Relaxed structures: La2GaAlO6

In La2GaAlO6, every Ga atom was replaced by B, Sc or Fe. Each began in the structure of La2GaAlO6, and the atoms and the lattice relaxed within its symmetry.

La2ScAlO6 (P4/mmm), held on the lattice of La2GaAlO6, relaxed in PBEsol (VASP):
{"group": "P4/mmm", "cell": {"a": 3.819, "c": 7.64}, "sites": [["Al", "1b", 0, 0, 0.5], ["La", "2h", 0.5, 0.5, 0.2574], ["O", "2e", 0, 0.5, 0.5], ["O", "2f", 0, 0.5, 0], ["O", "2g", 0, 0, 0.2647], ["Sc", "1a", 0, 0, 0]]}
